Computed properties of WMoO4 (Immm)

WMoO4 was modelled from WCrO4 (Cmmm) by replacing Cr by Mn, then replacing Mn by Mo.

How was it computed?
The geometry is from PBEsol (our DFT code, 420 eV cutoff) under symmetry constraints. Values from the hybrid HSE06 (our DFT code) follow a separate relaxation.

Computing times, on virtual CPUs of a shared AMD EPYC server
Method | k-points | One run
PBEsol (our DFT code) | 7×7×7 | 38 s on 1 CPU
OFR2 (VASP) | 7×7×7 | not given
r2SCAN (our DFT code) | 7×7×7 | 28 s on 1 CPU
HSE06 (our DFT code) | 7×7×7 | 74 s on 8 CPUs
PBEsol+DMFT (w2dynamics) | 8×8×8 | not given
One run is the wall time to compute the 12-atom cell from scratch, at fixed geometry with those k-points, plus any analysis of its bands, orbitals and charges, which differs between methods. DMFT's k-points and times are for primitive cells, which can have fewer atoms, and one run covers its bands and all the iterations of its loop.

HSE06 tends to make a metal's bands too wide and its moments too large, so a GGA is often nearer to measurement. The density of states is a broadened average over interpolated bands, and can be 20% or more from the value at the Fermi level itself.

What does the calculation predict?
Property | Method and value
Formation energy (eV/atom) | PBEsol gives −1.984, HSE06 gives −1.817
Volume per atom (Å³) | PBEsol gives 10.91, HSE06 gives 10.88
Bulk modulus (GPa) | PBEsol gives 289
Density of states within 0.4 eV of E_F (states/eV per atom) | PBEsol gives 0.33, HSE06 gives 0.23
Shear modulus (GPa) | PBEsol gives 143
Debye temperature from elasticity (K) | PBEsol gives 606

It has no band gap in PBEsol, and the states at the Fermi level are mainly Mo d and W d. It has none in HSE06 either. The machine-learned potential PET-OMat-S has no result, as it relaxes the crystal to another structure. Dynamical mean-field theory (PBEsol+DMFT in w2dynamics; U = 3.7 eV and J = 0.53 eV on Mo d; a static U of 8 eV on O p) describes the paramagnet at 600 K. Such results depend on U and J, and some true Mott insulators stay metals. The paramagnet is a Fermi liquid. It has a mass enhancement of 1.2 and no large unscreened d moment.

What is known of its stability?
At 0 K, PBEsol finds it unstable, with imaginary vibration at the zone centre (down to 341i cm⁻¹).

Where are the atoms?
The crystal is orthorhombic (Immm). Its primitive cell in fractional coordinates:
a, b, c = 5.614, 5.614, 5.614 Å; α, β, γ = 103.3°, 122.35°, 103.59°
O 0.9728 0.2194 0.7534
O 0.534 0.7806 0.7534
O 0.5 0.7213 0.2213
O 0.5 0.2787 0.7787
O 0.466 0.2194 0.2466
O 0.0272 0.7806 0.2466
O 0 0.7093 0.7093
O 0 0.2907 0.2907
Mo 0 0 0
Mo 0.5 0 0.5
W 0.2656 0.5 0.7656
W 0.7344 0.5 0.2344